Relaxed structures: SiC

The amount of N in SiC was varied, by putting it in place of one C atom (site 3 of 3) in cells of 48 and 12 atoms. In each cell the atoms and the lattice relaxed.

N substituting for C (site 3 of 3) in SiC (P63mc), 4.17% N, spin-polarized, relaxed in PBEsol (VASP):
{"group": "P3m1", "cell": {"a": 6.153, "c": 15.084}, "sites": [["C", "1a", 0, 0, 0.2077], ["C", "1b", "1/3", "2/3", 0.0415], ["C", "1b", "1/3", "2/3", 0.7079], ["C", "1c", "2/3", "1/3", 0.3751], ["C", "1c", "2/3", "1/3", 0.8732], ["C", "3d", 0.0001, 0.5001, 0.2084], ["C", "3d", 0.1658, 0.3316, 0.3754], ["C", "3d", 0.1667, 0.3333, 0.8741], ["C", "3d", 0.3322, 0.1661, 0.7067], ["C", "3d", 0.3336, 0.1668, 0.0413], ["C", "3d", 0.5005, 0.001, 0.5421], ["N", "1a", 0, 0, 0.5417], ["Si", "1a", 0, 0, 0.332], ["Si", "1a", 0, 0, 0.668], ["Si", "1b", "1/3", "2/3", 0.1666], ["Si", "1b", "1/3", "2/3", 0.833], ["Si", "1c", "2/3", "1/3", 0.5001], ["Si", "1c", "2/3", "1/3", 0.9993], ["Si", "3d", 0.0002, 0.5001, 0.6671], ["Si", "3d", 0.1667, 0.3334, 0.9998], ["Si", "3d", 0.1698, 0.3396, 0.4994], ["Si", "3d", 0.3322, 0.1661, 0.8327], ["Si", "3d", 0.3337, 0.1668, 0.1664], ["Si", "3d", 0.5004, 0.0008, 0.333]]}

N substituting for C (site 3 of 3) in SiC (P63mc), 16.7% N, relaxed in PBEsol (VASP):
12
Lattice="3.0755 0 0 -1.5377 2.6634 0 0 0 14.9448" pbc="T T T"
C 0 1.776 0.611
Si 0 1.776 2.497
C 1.538 0.888 3.127
Si 1.538 0.888 4.994
C 0 0 5.66
Si 0 0 7.496
N 1.538 0.888 8.108
Si 1.538 0.888 9.963
C 0 1.776 10.508
Si 0 1.776 12.42
C 0 0 13.03
Si 0 0 14.934
